Relaxed structures: TiH2

In TiH2, every Ti atom was replaced by V, Zr or Ta. Each began in the structure of TiH2, and the atoms and the lattice relaxed within its symmetry.

TiH2 (Fm-3m), relaxed in LDA (GPAW):
{"group": "Fm-3m", "cell": {"a": 4.343}, "sites": [["H", "8c", 0.25, 0.25, 0.25], ["Ti", "4a", 0, 0, 0]]}

ZrH2 (Fm-3m), unstable to distortion according to a learned potential, relaxed in PBEsol (Quantum ESPRESSO):
{"group": "Fm-3m", "cell": {"a": 4.764}, "sites": [["H", "8c", 0.25, 0.25, 0.25], ["Zr", "4a", 0, 0, 0]]}

ZrH2 (Fm-3m), unstable to distortion according to a learned potential, relaxed in LDA (GPAW):
{"group": "Fm-3m", "cell": {"a": 4.723}, "sites": [["H", "8c", 0.25, 0.25, 0.25], ["Zr", "4a", 0, 0, 0]]}

ZrH2 (Fm-3m), unstable to distortion according to a learned potential, relaxed in r2SCAN (VASP):
{"group": "Fm-3m", "cell": {"a": 4.798}, "sites": [["H", "8c", 0.25, 0.25, 0.25], ["Zr", "4a", 0, 0, 0]]}

TaH2 (Fm-3m), relaxed in PBEsol (Quantum ESPRESSO):
{"group": "Fm-3m", "cell": {"a": 4.493}, "sites": [["H", "8c", 0.25, 0.25, 0.25], ["Ta", "4a", 0, 0, 0]]}

VH2 (Fm-3m), held on the lattice of TiH2, spin-polarized, relaxed in PBEsol (Quantum ESPRESSO):
{"group": "Fm-3m", "cell": {"a": 4.375}, "sites": [["H", "8c", 0.25, 0.25, 0.25], ["V", "4a", 0, 0, 0]]}

VH2 (Fm-3m), held on the lattice of TiH2, spin-polarized, relaxed in LDA (GPAW):
{"group": "Fm-3m", "cell": {"a": 4.343}, "sites": [["H", "8c", 0.25, 0.25, 0.25], ["V", "4a", 0, 0, 0]]}

VH2 (Fm-3m), held on the lattice of TiH2, spin-polarized, relaxed in r2SCAN (VASP) (doubtful):
{"group": "Fm-3m", "cell": {"a": 4.409}, "sites": [["H", "8c", 0.25, 0.25, 0.25], ["V", "4a", 0, 0, 0]]}
